Relaxed structures: Ag2HgGeTeSSe2

In Ag2HgGeTeSSe2, every Ag atom was replaced by Na, Cu or Au. Each began in the structure of Ag2HgGeTeSSe2, and the atoms and the lattice relaxed within its symmetry.

Ag2HgGeTeSSe2 (P1), relaxed in SG4 (VASP):
8
Lattice="6.6216 -3.0442 -0.0964 6.5583 2.9008 -0.075 -2.6743 0.0476 5.3034" pbc="T T T"
Hg 6.47 -0.277 0.196
Se 4.375 -1.828 0.691
Ag 2.871 0.266 1.138
Te 7.25 1.679 1.978
Ge 11.659 -0.168 2.57
S 3.421 1.449 3.232
Ag 8.075 -0.27 3.678
Se 5.831 -1.515 4.306

Ag2HgGeTeSSe2 (P1), relaxed in HISS (our DFT code):
8
Lattice="6.8475 -3.0341 0.0334 6.7775 2.8792 0.0904 -2.6454 0.0823 5.291" pbc="T T T"
Hg 6.789 -0.152 0.11
Se 4.711 -1.726 0.828
Ag 2.889 0.16 1.325
Te 7.422 1.564 2.179
Ge 12.155 -0.129 2.801
S 3.623 1.564 3.304
Ag 8.374 -0.259 4.056
Se 6.092 -1.616 4.471

Ag2HgGeTeSSe2 (P1), relaxed in HSE06 (our DFT code):
8
Lattice="6.8442 -3.0569 0.0066 6.7787 2.911 0.0516 -2.6709 0.0697 5.3368" pbc="T T T"
Hg 6.784 -0.19 0.12
Se 4.674 -1.747 0.81
Ag 2.884 0.182 1.309
Te 7.43 1.594 2.148
Ge 12.128 -0.134 2.762
S 3.599 1.565 3.308
Ag 8.367 -0.246 4.013
Se 6.091 -1.622 4.469

Na2HgGeTeSSe2 (P1), relaxed in r2SCAN (our DFT code):
8
Lattice="7.9339 -3.5827 0.3169 7.3856 2.3598 0.0618 -2.9061 0.0247 4.7805" pbc="T T T"
Hg 7.524 -0.533 0.347
Na 3.398 -0.493 0.847
Se 5.619 -2.349 0.906
Te 8.064 1.295 2.471
Ge 6.293 -3.458 2.898
S 4.132 1.016 3.041
Na 9.5 -1.501 3.274
Se 6.869 -1.937 4.598

Na2HgGeTeSSe2 (P1), relaxed in HISS (our DFT code):
8
Lattice="7.9544 -3.4763 0.292 7.4307 2.3566 0.0691 -2.9245 0.0381 4.8381" pbc="T T T"
Hg 7.597 -0.465 0.313
Se 5.67 -2.233 0.9
Na 3.389 -0.472 0.879
Te 8.064 1.311 2.46
Ge 6.299 -3.345 2.874
S 4.166 1.042 3.064
Na 9.541 -1.409 3.412
Se 6.858 -1.874 4.594

Na2HgGeTeSSe2 (P1), relaxed in HSE06 (our DFT code):
8
Lattice="7.9669 -3.4841 0.2665 7.4531 2.382 0.0475 -2.9469 0.0367 4.8823" pbc="T T T"
Hg 7.617 -0.451 0.298
Se 5.671 -2.232 0.875
Na 3.385 -0.47 0.879
Te 8.094 1.332 2.46
Ge 6.298 -3.352 2.868
S 4.163 1.059 3.063
Na 9.542 -1.405 3.415
Se 6.869 -1.876 4.603

Cu2HgGeTeSSe2 (P1), relaxed in r2SCAN (our DFT code):
8
Lattice="6.3239 -2.9662 -0.1362 6.2791 2.8612 -0.1394 -2.6013 0.0177 5.2094" pbc="T T T"
Se 4.177 -1.661 0.592
Cu 2.614 0.121 1.252
Te 6.983 1.498 1.949
Ge 11.17 -0.105 2.366
S 3.05 1.533 2.99
Cu 7.628 -0.25 3.708
Se 5.728 -1.624 4.322
Hg 3.659 -0.087 5.022

Cu2HgGeTeSSe2 (P1), relaxed in HISS (our DFT code):
8
Lattice="6.3465 -2.96 -0.1212 6.2943 2.8392 -0.1044 -2.5887 0.0389 5.1852" pbc="T T T"
Se 4.228 -1.665 0.626
Cu 2.63 0.125 1.255
Te 6.97 1.498 1.965
Ge 11.217 -0.112 2.397
S 3.12 1.54 3.016
Cu 7.663 -0.248 3.733
Se 5.707 -1.615 4.29
Hg 3.701 -0.072 5.037

Cu2HgGeTeSSe2 (P1), relaxed in HSE06 (our DFT code):
8
Lattice="6.3641 -2.9773 -0.1305 6.3134 2.8596 -0.1194 -2.6057 0.0332 5.2165" pbc="T T T"
Se 4.224 -1.674 0.613
Cu 2.635 0.127 1.255
Te 7.001 1.509 1.965
Ge 11.242 -0.112 2.389
S 3.11 1.542 3.021
Cu 7.681 -0.25 3.732
Se 5.731 -1.623 4.311
Hg 3.7 -0.083 5.063

Au2HgGeTeSSe2 (P1), relaxed in SG4 (VASP):
8
Lattice="6.239 -3.0654 -0.2488 6.1749 2.9235 -0.3437 -2.6823 -0.0425 5.4706" pbc="T T T"
Hg 6.131 -0.743 -0.234
Se 3.885 -1.806 0.854
Au 2.274 0.704 1.187
Te 6.831 1.418 1.487
Ge 4.696 2.624 2.402
S 3.028 1.411 3.306
Au 7.73 0.202 3.671
Se 5.663 -1.719 4.059

Au2HgGeTeSSe2 (P1), relaxed in r2SCAN (our DFT code) (doubtful: it relaxed to a cell whose proportions differ from the given one's by over 8%):
8
Lattice="6.5456 -3.0209 0.0743 6.6507 3.25 -0.0361 -2.5879 -0.141 5.2343" pbc="T T T"
Hg 6.422 -0.564 0.522
Se 4.247 -1.914 1.019
Au 2.734 1.066 1.142
Te 7.401 1.693 1.793
Ge 5.202 2.85 2.611
S 3.508 1.536 3.288
Au 8.398 0.368 3.835
Se 5.864 -1.673 4.21

Au2HgGeTeSSe2 (P1), relaxed in HISS (our DFT code) (doubtful: it relaxed to a cell whose proportions differ from the given one's by over 8%):
8
Lattice="6.5926 -2.9953 0.0965 6.6952 3.2273 -0.04 -2.5971 -0.1591 5.2219" pbc="T T T"
Hg 6.468 -0.553 0.547
Se 4.327 -1.903 1.036
Au 2.752 1.035 1.124
Te 7.416 1.676 1.826
Ge 5.246 2.844 2.599
S 3.576 1.537 3.241
Au 8.464 0.318 3.83
Se 5.86 -1.665 4.236

Au2HgGeTeSSe2 (P1), held on the lattice of Ag2HgGeTeSSe2, relaxed in PBEsol (our DFT code):
8
Lattice="6.6871 -3.0553 -0.065 6.611 2.8835 -0.0108 -2.6596 0.0827 5.2983" pbc="T T T"
Hg 6.713 -0.294 0.115
Se 4.447 -1.754 0.591
Te 7.326 1.815 1.846
Au 3.466 0.037 1.885
Ge 11.734 -0.129 2.563
Au 7.635 -0.309 3.324
S 3.23 1.75 3.4
Se 5.984 -1.786 4.477

Au2HgGeTeSSe2 (P1), held on the lattice of Ag2HgGeTeSSe2, relaxed in r2SCAN (our DFT code) (doubtful: this method may have relaxed the cell to another structure than the given one):
8
Lattice="6.747 -3.057 -0.0438 6.6927 2.9349 -0.0317 -2.6877 0.0352 5.358" pbc="T T T"
Hg 6.761 -0.115 -0.01
Se 4.646 -1.863 0.597
Au 3.751 -0.011 1.856
Te 7.496 1.8 1.925
Ge 11.961 -0.126 2.583
S 3.405 1.763 3.274
Au 7.099 -0.119 3.549
Se 5.954 -1.942 4.638

Au2HgGeTeSSe2 (P1), held on the lattice of Ag2HgGeTeSSe2, relaxed in HISS (our DFT code) (doubtful: this method may have relaxed the cell to another structure than the given one):
8
Lattice="6.8465 -3.0333 0.0338 6.7776 2.8807 0.0896 -2.6454 0.0809 5.291" pbc="T T T"
Hg 6.849 -0.096 0.075
Se 4.773 -1.843 0.656
Au 3.825 -0.009 1.877
Te 7.58 1.774 2.025
Ge 12.177 -0.127 2.742
S 3.542 1.734 3.334
Au 7.278 -0.11 3.691
Se 6.029 -1.911 4.671

Au2HgGeTeSSe2 (P1), held on the lattice of Ag2HgGeTeSSe2, relaxed in HSE06 (our DFT code) (doubtful: this method may have relaxed the cell to another structure than the given one):
8
Lattice="6.8433 -3.0567 0.0068 6.778 2.9114 0.0515 -2.6706 0.0693 5.3359" pbc="T T T"
Hg 6.846 -0.104 0.051
Se 4.751 -1.855 0.642
Au 3.83 -0.012 1.887
Te 7.589 1.794 2
Ge 12.163 -0.128 2.703
S 3.52 1.745 3.331
Au 7.222 -0.11 3.644
Se 6.029 -1.927 4.681
